Crystal record: ScCrB4 (Cmmm)

The starting structure is a calculated one, made by putting other elements into a structure from the Materials Project or the Crystallography Open Database and relaxing it with the learned potential PET-OMat.

Method
VASP relaxed the cell in r2SCAN, with PBE PAW potentials (B, Sc_sv, Cr), a 520 eV cutoff, Gaussian smearing of 0.1 eV. That geometry also served for RPA@r2SCAN (VASP). A copy was also relaxed with PBEsol (VASP).

Computing times, on virtual CPUs of a shared Intel Xeon server
Method | k-points | One run
r2SCAN (VASP) | 5×5×9 | not given
r2SCAN (GPAW) | 5×5×9 | 1.7 min on 6 CPUs
PBEsol (VASP) | 5×5×9 | not given
revTPSS (VASP) | 5×5×9 | not given
OFR2 (VASP) | 5×5×9 | not given
RPA@r2SCAN (VASP) | n/a | not given
PBEsol+DMFT (w2dynamics) | 10×6×6 | not given
One run is the wall time to compute the 12-atom cell from scratch, at fixed geometry with those k-points, plus any analysis of its bands, orbitals and charges, which differs between methods. The RPA's time for a cell covers about twenty starts of its program, on the primitive cell and several k-meshes, which count as one run. DMFT's k-points and times are for primitive cells, which can have fewer atoms, and one run covers its bands and all the iterations of its loop.

The properties listed below are for a state with no moment on Cr. The RPA's numerical error is about 5 meV per atom in a crystal with a clear gap and 15 in one without, or at times three times that, so it doesn't resolve smaller differences. Its formation energies count from magnetic elements whose own energies can be 0.1 to 0.2 eV per atom off. The density of states is a broadened average over interpolated bands, and can be 20% or more from the value at the Fermi level itself.

Properties
Property | Method and value
Formation energy (eV/atom) | r2SCAN gives −0.685, PBEsol gives −0.736, RPA@r2SCAN gives −0.705
Volume per atom (Å³) | r2SCAN gives 8.92, PBEsol gives 8.74
Density of states within 0.4 eV of E_F (states/eV per atom) | r2SCAN gives 0.21, PBEsol gives 0.26

It has no band gap in r2SCAN, and the states at the Fermi level are mainly Cr d. Dynamical mean-field theory (PBEsol+DMFT in w2dynamics; U = 4.5 eV and J = 0.7 eV on Cr d) describes the paramagnet at 600 K. Such results depend on U and J. The paramagnet is a Fermi liquid. It has a mass enhancement of 1.2 and no large unscreened d moment.

Stability
At 0 K, the machine-learned potential PET-OMat-S finds no imaginary vibration in a supercell of 24 atoms.

Structure
The crystal is orthorhombic (Cmmm). Its primitive cell in POSCAR format:
ScCrB4
1.0
3.5484 -4.5592 0
3.5484 4.5592 0
0 0 3.3071
B Sc Cr
8 2 2
Direct
0.1241 0.1241 0.5
0.8759 0.8759 0.5
0.5939 0.4061 0.5
0.4061 0.5939 0.5
0.8843 0.5687 0.5
0.1157 0.4313 0.5
0.5687 0.8843 0.5
0.4313 0.1157 0.5
0.8004 0.1996 0
0.1996 0.8004 0
0.3378 0.3378 0
0.6622 0.6622 0